Relaxed structures: BaZnOS

One point defect at a time was put into BaZnOS: S vacancy; Ba vacancy; S interstitial. The perfect cell has 32 atoms. Its lattice was held, and the atoms relaxed.

BaZnOS (Pca21), relaxed in r2SCAN:
{"group": "Pca2_1", "cell": {"a": 6.295, "b": 8.906, "c": 6.024}, "sites": [["Ba", "4a", 0.0219, 0.1989, 0.0012], ["O", "4a", 0.129, 0.535, 0.3632], ["S", "4a", 0.0242, 0.836, 0.0031], ["Zn", "4a", 0.0953, 0.5749, 0.0281]]}

A neutral S vacancy in BaZnOS (Pca21), 32-atom cell, relaxed in r2SCAN:
31
Lattice="-6.2955 0 -6.0241 6.2955 0 -6.0241 0 -8.9058 0" pbc="T T T"
O 0.638 -3.995 -9.692
Ba 0.03 -1.578 -9.235
Ba -3.107 -7.337 -8.986
S 0.018 -7.304 -9.017
Ba 3.183 -7.337 -8.972
S -3.162 -1.646 -9.007
Zn -0.731 -4.998 -8.78
Zn 2.389 -3.939 -8.821
O 5.22 -4.499 -6.908
O -4.11 -4.414 -6.88
O -0.973 -4.716 -6.752
O 2.179 -4.332 -6.779
Zn -5.923 -3.197 -6.207
Ba 3.388 -2.047 -6.053
S 0.272 -1.411 -6.124
S -2.884 -7.674 -5.961
S 3.544 -7.612 -5.969
Ba 0.289 -7.032 -6.007
Ba -2.801 -2.171 -6.034
Ba -5.873 -6.402 -5.933
Zn -2.641 -5.342 -5.847
Zn 3.647 -5.27 -5.833
Zn 0.502 -3.732 -5.844
O -2.528 -4.915 -3.852
O 3.814 -4.924 -3.82
O 0.632 -3.958 -3.824
Ba 0.03 -1.5 -3.05
S -3.139 -1.637 -3.012
S 0.027 -7.24 -2.897
Zn -0.776 -4.948 -2.859
Zn 2.4 -3.953 -2.835

A neutral S vacancy in BaZnOS (Pca21), 32-atom cell, relaxed in PBEsol:
31
Lattice="-6.2369 0 -5.9708 6.2369 0 -5.9708 0 -8.8098 0" pbc="T T T"
O 0.619 -3.931 -9.692
Ba 0.021 -1.541 -9.112
S 0.021 -7.23 -8.95
S 3.114 -1.6 -8.953
Ba -3.081 -7.262 -8.92
Ba 3.156 -7.26 -8.904
S -3.135 -1.612 -8.92
Zn 2.359 -3.875 -8.768
Zn -0.718 -4.953 -8.733
O -4.08 -4.357 -6.797
O 5.175 -4.444 -6.83
O -0.961 -4.655 -6.714
O 2.15 -4.283 -6.741
Ba 0.287 -6.948 -5.962
Zn -5.847 -3.162 -6.04
Ba -2.764 -2.139 -5.975
Ba 3.36 -2.038 -5.995
S 0.278 -1.359 -6.043
S -2.84 -7.617 -5.922
S 3.519 -7.563 -5.928
Ba -5.818 -6.352 -5.904
Zn -2.616 -5.301 -5.803
Zn 3.609 -5.238 -5.797
Zn 0.493 -3.668 -5.793
O -2.504 -4.871 -3.82
O 3.764 -4.882 -3.792
O 0.621 -3.904 -3.785
Ba 0.025 -1.507 -2.984
S 0.025 -7.183 -2.88
Zn -0.763 -4.913 -2.818
Zn 2.381 -3.893 -2.793

A neutral Ba vacancy in BaZnOS (Pca21), 32-atom cell, spin-polarized, relaxed in r2SCAN:
31
Lattice="-6.2955 0 -6.0241 6.2955 0 -6.0241 0 -8.9058 0" pbc="T T T"
O -2.137 -4.574 -9.782
O 1.054 -4.436 -9.767
S -0.397 -7.623 -9.052
Ba 2.728 -6.885 -9.138
Ba -0.362 -2.087 -9.069
S 2.75 -1.328 -9.093
Zn -0.51 -5.319 -8.86
Zn 2.674 -3.652 -8.804
O -0.551 -4.93 -6.836
O -3.713 -4.021 -6.832
O 2.579 -3.904 -6.786
S 6.184 -2.08 -6.081
S -0.051 -1.647 -6.057
Ba -3.31 -1.487 -6.082
Ba 3.131 -1.408 -6.087
Ba -0.004 -7.371 -6.016
S -3.042 -7.226 -6.015
S 3.175 -7.149 -6.029
Zn -2.293 -4.95 -5.826
Zn 3.975 -4.955 -5.788
Zn 0.818 -3.912 -5.838
Zn -5.37 -4.245 -5.744
O -2.141 -4.539 -3.797
O 0.982 -4.309 -3.803
Ba -0.367 -2.003 -3.099
S 2.776 -1.333 -3.066
Ba 2.769 -6.896 -2.967
S -0.383 -7.513 -2.933
Zn -0.512 -5.225 -2.818
Zn 2.634 -3.656 -2.84
O -0.633 -4.686 -0.849

A neutral Ba vacancy in BaZnOS (Pca21), 32-atom cell, spin-polarized, relaxed in PBEsol:
31
Lattice="-6.2369 0 -5.9708 6.2369 0 -5.9708 0 -8.8098 0" pbc="T T T"
O 0.835 -4.134 -9.741
Ba 2.821 -7.007 -9.064
S -0.276 -7.438 -8.922
Ba -0.162 -1.803 -8.93
S 2.921 -1.391 -8.937
Zn -0.589 -5.141 -8.817
Zn 2.549 -3.713 -8.757
O -0.748 -4.732 -6.794
O -3.861 -4.077 -6.802
O 2.357 -4.066 -6.77
S -2.855 -7.383 -5.986
S 3.267 -7.333 -5.999
Ba 0.144 -7.091 -5.95
Ba -2.986 -1.738 -5.959
Ba 3.317 -1.745 -5.971
S -6.038 -1.543 -5.912
S 0.178 -1.435 -5.914
Zn -2.477 -5.073 -5.818
Zn 3.835 -5.101 -5.83
Zn -5.588 -3.904 -5.779
Zn 0.639 -3.75 -5.787
O -2.316 -4.684 -3.824
O 3.94 -4.704 -3.807
O 0.816 -4.126 -3.787
S 2.928 -1.397 -2.975
S -0.289 -7.371 -2.923
Ba 2.851 -7.003 -2.942
Ba -0.172 -1.801 -2.921
Zn -0.61 -5.09 -2.774
Zn 2.544 -3.709 -2.832
O -0.872 -4.412 -0.918

A neutral S interstitial in BaZnOS (Pca21), 32-atom cell, relaxed in r2SCAN:
33
Lattice="-6.2955 0 -6.0241 6.2955 0 -6.0241 0 -8.9058 0" pbc="T T T"
O 0.664 -4.111 -10.061
O -2.328 -4.816 -9.65
Zn 2.481 -3.882 -9.357
S -0.082 -7.458 -9.034
Ba -3.17 -7.218 -8.998
Ba 3.122 -7.203 -9.007
Ba -0.116 -1.785 -8.968
S 3.002 -1.635 -8.983
Zn -0.507 -5.119 -8.802
O 1.917 -5.132 -7.825
O -0.919 -4.599 -6.858
O 5.46 -4.752 -6.811
O -4.026 -4.165 -6.846
S 2.15 -4.355 -6.405
Ba 0.307 -6.95 -6.068
S -2.854 -7.51 -6.008
S 3.537 -7.506 -5.97
Ba -5.94 -7.025 -6.004
Zn -2.588 -5.189 -5.967
Zn -5.755 -3.659 -5.967
Ba -2.973 -1.787 -6.018
Ba 3.344 -1.59 -5.957
S -6.091 -1.346 -5.955
S 0.121 -1.28 -5.941
Zn 0.155 -3.577 -5.553
Zn 4.038 -5.23 -5.539
O -2.275 -4.811 -4.013
O 0.646 -3.865 -3.629
S -0.023 -7.278 -3.007
S 3.036 -1.48 -2.968
Ba -0.105 -1.495 -2.928
Zn -0.666 -5.022 -2.78
Zn 2.485 -3.785 -2.792

A neutral S interstitial in BaZnOS (Pca21), 32-atom cell, relaxed in PBEsol:
33
Lattice="-6.2369 0 -5.9708 6.2369 0 -5.9708 0 -8.8098 0" pbc="T T T"
O 0.649 -4.037 -9.961
O -2.305 -4.761 -9.562
Zn 2.463 -3.826 -9.268
S -0.089 -7.399 -8.961
Ba -3.145 -7.129 -8.919
Ba 3.096 -7.142 -8.934
Ba -0.118 -1.756 -8.887
S 2.967 -1.593 -8.898
Zn -0.489 -5.082 -8.721
O 1.866 -5.129 -7.763
O -0.907 -4.556 -6.791
O -3.979 -4.097 -6.778
O 5.423 -4.719 -6.748
S 2.138 -4.294 -6.379
S -2.824 -7.456 -5.961
Ba -5.887 -6.96 -5.955
Ba 0.308 -6.868 -6.021
Ba -2.944 -1.764 -5.963
S 3.5 -7.441 -5.919
Zn -2.57 -5.155 -5.909
Zn -5.708 -3.592 -5.914
Ba 3.307 -1.574 -5.896
S -6.035 -1.298 -5.9
S 0.128 -1.238 -5.888
Zn 3.993 -5.19 -5.491
Zn 0.163 -3.519 -5.512
O -2.257 -4.784 -3.962
O 0.644 -3.819 -3.596
S -0.023 -7.234 -2.987
Ba -0.111 -1.486 -2.9
S 3 -1.426 -2.937
Zn -0.645 -5 -2.756
Zn 2.473 -3.713 -2.767
